Computed properties of TiCu3S4 (I-42m)

The starting structure is a calculated one from the Alexandria database (agm003555412).

We optimised the atoms and lattice with plane-wave r2SCAN in our DFT code, keeping the symmetry. For comparison we relaxed it with the hybrid HSE06 (our DFT code), PBEsol (our DFT code) and the machine-learned potential PET-MAD-S 1.6.

Computing times, on virtual CPUs of a shared AMD EPYC server
Method | k-points | One run
r2SCAN (our DFT code) | 10×10×10 | 2.6 min on 1 CPU
r2SCAN (VASP) | 10×10×10 | not given
PBEsol (our DFT code) | 10×10×10 | 84 s on 1 CPU
r2SCAN+SOC (our DFT code) | 10×10×10 | 3.5 min on 2 CPUs
HSE06 (our DFT code) | 8×8×8 | 62 s on 12 CPUs
PET-MAD-S 1.6 | n/a | under 1 s on 1 CPU
One run is the wall time to compute the 8-atom cell from scratch, at fixed geometry with those k-points, plus any analysis of its bands, orbitals and charges, which differs between methods.

The formation energy's elemental references include the S8 molecule. HSE06 tends to make a metal's bands too wide and its moments too large, so a GGA is often nearer to measurement. The density of states is a broadened average over interpolated bands, and can be 20% or more from the value at the Fermi level itself.

The crystal is tetragonal, I-42m (No. 121), with a = 5.271 Å, c = 10.590 Å. Its sites are S 8i (0.250, 0.250, 0.1253); Ti 2b (0, 0, 1/2); Cu 2a (0, 0, 0), 4d (0, 1/2, 1/4).

Property | Method and value
Formation energy (eV/atom) | r2SCAN gives −0.758, HSE06 gives −0.673, PBEsol gives −0.630, PET-MAD-S 1.6 gives −0.778
Volume per atom (Å³) | r2SCAN gives 18.39, HSE06 gives 18.77, PBEsol gives 17.87, PET-MAD-S 1.6 gives 18.18
Bulk modulus (GPa) | PBEsol gives 92, PET-MAD-S 1.6 gives 86
Density of states at E_F (states/eV per atom) | r2SCAN gives 0.93, HSE06 gives 0.73, PBEsol gives 0.91
Shear modulus (GPa) | PBEsol gives 11, PET-MAD-S 1.6 gives 18
Debye temperature from elasticity (K) | PBEsol gives 205, PET-MAD-S 1.6 gives 268
Highest phonon at Γ (cm⁻¹) | PBEsol gives 400, PET-MAD-S 1.6 gives 387

It has no band gap in r2SCAN, and the states at the Fermi level are mainly Cu d and S p. It has none in HSE06 either.

At 0 K, PBEsol finds no imaginary vibration in a supercell of 64 atoms.